Trigonal BaCaGa4P4 from first principles

The starting structure is that of CaIn2P2 (P6_3/mmc), with half of the Ca replaced by Ba and In replaced by Ga in one ordered arrangement.

The geometry is from PBE (420 eV cutoff) under symmetry constraints. Values from the machine-learned potential PET-MAD-S 1.6 follow a separate relaxation.

Computing times, on virtual CPUs of a shared Intel Xeon (Granite Rapids) server
Method | k-points | One run
PBE | 10×10×2 | 18 s on 1 CPU
r2SCAN | 10×10×2 | 31 s on 1 CPU
PET-MAD-S 1.6 | n/a | under 1 s on 1 CPU
One run is the wall time to compute the 10-atom cell from scratch, at fixed geometry with those k-points, plus any analysis of its bands, orbitals and charges, which differs between methods.

The density of states is a broadened average over interpolated bands, and can be 20% or more from the value at the Fermi level itself. The formation energy's elemental references include orthorhombic P.

The crystal is trigonal (P-3m1). Its primitive cell in POSCAR format:
BaCaGa4P4
1.0
3.9339 0 0
-1.9669 3.4068 0
0 0 17.0381
P Ca Ga Ba
4 1 4 1
Direct
0.6667 0.3333 0.6313
0.3333 0.6667 0.3687
0.3333 0.6667 0.1099
0.6667 0.3333 0.8901
0 0 0
0.3333 0.6667 0.6866
0.6667 0.3333 0.3134
0.6667 0.3333 0.1677
0.3333 0.6667 0.8323
0 0 0.5

Property | Method and value
Formation energy (eV/atom) | PBE gives −0.663, PET-MAD-S 1.6 gives −0.783
Volume per atom (Å³) | PBE gives 22.83, PET-MAD-S 1.6 gives 22.29
Bulk modulus (GPa) | PBE gives 59, PET-MAD-S 1.6 gives 62
Density of states at E_F (states/eV per atom) | PBE gives 0.04
Shear modulus (GPa) | PBE gives 43, PET-MAD-S 1.6 gives 50
Highest phonon at Γ (cm⁻¹) | PBE gives 298, PET-MAD-S 1.6 gives 355

It has no band gap in PBE, and the states at the Fermi level are mainly Ba d and P p.

At 0 K, PBE finds no imaginary vibration at the zone centre.